Relaxed structures: SnSiGe2

Biaxial strain was applied to SnSiGe2 in the (0001) plane. Positive strain is tensile. Indices refer to the conventional cell of the ordered crystal (R3m). On the cubic axes of the simpler crystal in which Si and Sn aren't told apart, (0001) is of the type {111}. The atoms and the rest of the lattice relaxed, so that the only stress is the imposed one.

SnSiGe2 (R3m), relaxed in PBEsol (Quantum ESPRESSO):
{"group": "R3m", "cell": {"a": 4.115, "c": 20.245}, "sites": [["Ge", "3a", 0, 0, 0.3819], ["Ge", "3a", 0, 0, 0.8688], ["Si", "3a", 0, 0, 0.4998], ["Sn", "3a", 0, 0, 0.9994]]}

SnSiGe2 (R3m), relaxed in rev-vdW-DF2 (VASP):
{"group": "R3m", "cell": {"a": 4.165, "c": 20.513}, "sites": [["Ge", "3a", 0, 0, 0.382], ["Ge", "3a", 0, 0, 0.8688], ["Si", "3a", 0, 0, 0.4998], ["Sn", "3a", 0, 0, 0.9995]]}

SnSiGe2 (R3m), relaxed in GAM (VASP):
{"group": "R3m", "cell": {"a": 4.213, "c": 20.754}, "sites": [["Ge", "3a", 0, 0, 0.3825], ["Ge", "3a", 0, 0, 0.8684], ["Si", "3a", 0, 0, 0.4992], ["Sn", "3a", 0, 0, 0]]}

SnSiGe2 (R3m), relaxed in AM05 (SIESTA):
{"group": "R3m", "cell": {"a": 4.147, "c": 20.392}, "sites": [["Ge", "3a", 0, 0, 0.1311], ["Ge", "3a", 0, 0, 0.6182], ["Si", "3a", 0, 0, 0.5002], ["Sn", "3a", 0, 0, 0.0005]]}

SnSiGe2 (R3m), -3% biaxial strain in the (0001) plane, relaxed in PBEsol (Quantum ESPRESSO):
{"group": "R3m", "cell": {"a": 3.991, "c": 20.563}, "sites": [["Ge", "3a", 0, 0, 0.1305], ["Ge", "3a", 0, 0, 0.6165], ["Si", "3a", 0, 0, 0.5009], ["Sn", "3a", 0, 0, 0.0021]]}

SnSiGe2 (R3m), -3% biaxial strain in the (0001) plane, relaxed in rev-vdW-DF2 (VASP):
{"group": "R3m", "cell": {"a": 4.041, "c": 20.835}, "sites": [["Ge", "3a", 0, 0, 0.3835], ["Ge", "3a", 0, 0, 0.8696], ["Si", "3a", 0, 0, 0.499], ["Sn", "3a", 0, 0, 0.998]]}

SnSiGe2 (R3m), -3% biaxial strain in the (0001) plane, relaxed in GAM (VASP):
{"group": "R3m", "cell": {"a": 4.087, "c": 20.988}, "sites": [["Ge", "3a", 0, 0, 0.1311], ["Ge", "3a", 0, 0, 0.6164], ["Si", "3a", 0, 0, 0.5013], ["Sn", "3a", 0, 0, 0.0012]]}

SnSiGe2 (R3m), -3% biaxial strain in the (0001) plane, relaxed in r2SCAN (VASP):
{"group": "R3m", "cell": {"a": 3.999, "c": 20.548}, "sites": [["Ge", "3a", 0, 0, 0.1304], ["Ge", "3a", 0, 0, 0.6168], ["Si", "3a", 0, 0, 0.5011], ["Sn", "3a", 0, 0, 0.0017]]}

SnSiGe2 (R3m), -3% biaxial strain in the (0001) plane, relaxed in AM05 (SIESTA):
{"group": "R3m", "cell": {"a": 4.023, "c": 20.686}, "sites": [["Ge", "3a", 0, 0, 0.3832], ["Ge", "3a", 0, 0, 0.8696], ["Si", "3a", 0, 0, 0.499], ["Sn", "3a", 0, 0, 0.9981]]}

SnSiGe2 (R3m), -1.5% biaxial strain in the (0001) plane, relaxed in PBEsol (Quantum ESPRESSO):
{"group": "R3m", "cell": {"a": 4.053, "c": 20.395}, "sites": [["Ge", "3a", 0, 0, 0.1308], ["Ge", "3a", 0, 0, 0.6174], ["Si", "3a", 0, 0, 0.5006], ["Sn", "3a", 0, 0, 0.0013]]}

SnSiGe2 (R3m), -1.5% biaxial strain in the (0001) plane, relaxed in rev-vdW-DF2 (VASP):
{"group": "R3m", "cell": {"a": 4.103, "c": 20.663}, "sites": [["Ge", "3a", 0, 0, 0.3827], ["Ge", "3a", 0, 0, 0.8692], ["Si", "3a", 0, 0, 0.4994], ["Sn", "3a", 0, 0, 0.9987]]}

SnSiGe2 (R3m), -1.5% biaxial strain in the (0001) plane, relaxed in GAM (VASP):
{"group": "R3m", "cell": {"a": 4.15, "c": 20.86}, "sites": [["Ge", "3a", 0, 0, 0.383], ["Ge", "3a", 0, 0, 0.8686], ["Si", "3a", 0, 0, 0.4989], ["Sn", "3a", 0, 0, 0.9994]]}

SnSiGe2 (R3m), -1.5% biaxial strain in the (0001) plane, relaxed in r2SCAN (VASP):
{"group": "R3m", "cell": {"a": 4.061, "c": 20.413}, "sites": [["Ge", "3a", 0, 0, 0.1307], ["Ge", "3a", 0, 0, 0.6176], ["Si", "3a", 0, 0, 0.5008], ["Sn", "3a", 0, 0, 0.0009]]}

SnSiGe2 (R3m), -1.5% biaxial strain in the (0001) plane, relaxed in AM05 (SIESTA):
{"group": "R3m", "cell": {"a": 4.085, "c": 20.532}, "sites": [["Ge", "3a", 0, 0, 0.1307], ["Ge", "3a", 0, 0, 0.6176], ["Si", "3a", 0, 0, 0.5006], ["Sn", "3a", 0, 0, 0.0011]]}

SnSiGe2 (R3m), +1.5% biaxial strain in the (0001) plane, relaxed in PBEsol (Quantum ESPRESSO):
{"group": "R3m", "cell": {"a": 4.176, "c": 20.112}, "sites": [["Ge", "3a", 0, 0, 0.3813], ["Ge", "3a", 0, 0, 0.8685], ["Si", "3a", 0, 0, 0.5001], ["Sn", "3a", 0, 0, 0.0002]]}

SnSiGe2 (R3m), +1.5% biaxial strain in the (0001) plane, relaxed in rev-vdW-DF2 (VASP):
{"group": "R3m", "cell": {"a": 4.228, "c": 20.38}, "sites": [["Ge", "3a", 0, 0, 0.1315], ["Ge", "3a", 0, 0, 0.6187], ["Si", "3a", 0, 0, 0.5], ["Sn", "3a", 0, 0, 0.9998]]}

SnSiGe2 (R3m), +1.5% biaxial strain in the (0001) plane, relaxed in GAM (VASP):
{"group": "R3m", "cell": {"a": 4.277, "c": 20.656}, "sites": [["Ge", "3a", 0, 0, 0.382], ["Ge", "3a", 0, 0, 0.8681], ["Si", "3a", 0, 0, 0.4993], ["Sn", "3a", 0, 0, 0.0006]]}

SnSiGe2 (R3m), +1.5% biaxial strain in the (0001) plane, relaxed in r2SCAN (VASP):
{"group": "R3m", "cell": {"a": 4.184, "c": 20.175}, "sites": [["Ge", "3a", 0, 0, 0.1313], ["Ge", "3a", 0, 0, 0.6188], ["Si", "3a", 0, 0, 0.5002], ["Sn", "3a", 0, 0, 0.9996]]}

SnSiGe2 (R3m), +1.5% biaxial strain in the (0001) plane, relaxed in AM05 (SIESTA):
{"group": "R3m", "cell": {"a": 4.21, "c": 20.266}, "sites": [["Ge", "3a", 0, 0, 0.1314], ["Ge", "3a", 0, 0, 0.6188], ["Si", "3a", 0, 0, 0.4999], ["Sn", "3a", 0, 0, 0.9998]]}

SnSiGe2 (R3m), +3% biaxial strain in the (0001) plane, relaxed in PBEsol (Quantum ESPRESSO):
{"group": "R3m", "cell": {"a": 4.238, "c": 19.989}, "sites": [["Ge", "3a", 0, 0, 0.3806], ["Ge", "3a", 0, 0, 0.8682], ["Si", "3a", 0, 0, 0.5003], ["Sn", "3a", 0, 0, 0.0009]]}

SnSiGe2 (R3m), +3% biaxial strain in the (0001) plane, relaxed in rev-vdW-DF2 (VASP):
{"group": "R3m", "cell": {"a": 4.29, "c": 20.254}, "sites": [["Ge", "3a", 0, 0, 0.1318], ["Ge", "3a", 0, 0, 0.6194], ["Si", "3a", 0, 0, 0.4998], ["Sn", "3a", 0, 0, 0.9991]]}

SnSiGe2 (R3m), +3% biaxial strain in the (0001) plane, relaxed in GAM (VASP):
{"group": "R3m", "cell": {"a": 4.34, "c": 20.572}, "sites": [["Ge", "3a", 0, 0, 0.1321], ["Ge", "3a", 0, 0, 0.6185], ["Si", "3a", 0, 0, 0.5005], ["Sn", "3a", 0, 0, 0.9989]]}

SnSiGe2 (R3m), +3% biaxial strain in the (0001) plane, relaxed in r2SCAN (VASP):
{"group": "R3m", "cell": {"a": 4.246, "c": 20.066}, "sites": [["Ge", "3a", 0, 0, 0.3806], ["Ge", "3a", 0, 0, 0.8684], ["Si", "3a", 0, 0, 0.5], ["Sn", "3a", 0, 0, 0.001]]}

SnSiGe2 (R3m), +3% biaxial strain in the (0001) plane, relaxed in AM05 (SIESTA):
{"group": "R3m", "cell": {"a": 4.272, "c": 20.153}, "sites": [["Ge", "3a", 0, 0, 0.3805], ["Ge", "3a", 0, 0, 0.8683], ["Si", "3a", 0, 0, 0.5003], ["Sn", "3a", 0, 0, 0.0009]]}

SnSiGe2 (R3m), +3% biaxial strain in the (0001) plane, other dimensions held, relaxed in PBEsol (Quantum ESPRESSO):
{"group": "R3m", "cell": {"a": 4.238, "c": 20.244}, "sites": [["Ge", "3a", 0, 0, 0.3809], ["Ge", "3a", 0, 0, 0.8685], ["Si", "3a", 0, 0, 0.5], ["Sn", "3a", 0, 0, 0.0006]]}

SnSiGe2 (R3m), +3% biaxial strain in the (0001) plane, other dimensions held, relaxed in rev-vdW-DF2 (VASP):
{"group": "R3m", "cell": {"a": 4.29, "c": 20.513}, "sites": [["Ge", "3a", 0, 0, 0.1315], ["Ge", "3a", 0, 0, 0.619], ["Si", "3a", 0, 0, 0.5001], ["Sn", "3a", 0, 0, 0.9994]]}

SnSiGe2 (R3m), +3% biaxial strain in the (0001) plane, other dimensions held, relaxed in GAM (VASP):
{"group": "R3m", "cell": {"a": 4.34, "c": 20.752}, "sites": [["Ge", "3a", 0, 0, 0.1319], ["Ge", "3a", 0, 0, 0.6183], ["Si", "3a", 0, 0, 0.5008], ["Sn", "3a", 0, 0, 0.999]]}

SnSiGe2 (R3m), +3% biaxial strain in the (0001) plane, other dimensions held, relaxed in r2SCAN (VASP):
{"group": "R3m", "cell": {"a": 4.246, "c": 20.287}, "sites": [["Ge", "3a", 0, 0, 0.3809], ["Ge", "3a", 0, 0, 0.8687], ["Si", "3a", 0, 0, 0.4997], ["Sn", "3a", 0, 0, 0.0008]]}

SnSiGe2 (R3m), +3% biaxial strain in the (0001) plane, other dimensions held, relaxed in AM05 (SIESTA):
{"group": "R3m", "cell": {"a": 4.272, "c": 20.389}, "sites": [["Ge", "3a", 0, 0, 0.3808], ["Ge", "3a", 0, 0, 0.8686], ["Si", "3a", 0, 0, 0.4999], ["Sn", "3a", 0, 0, 0.0006]]}
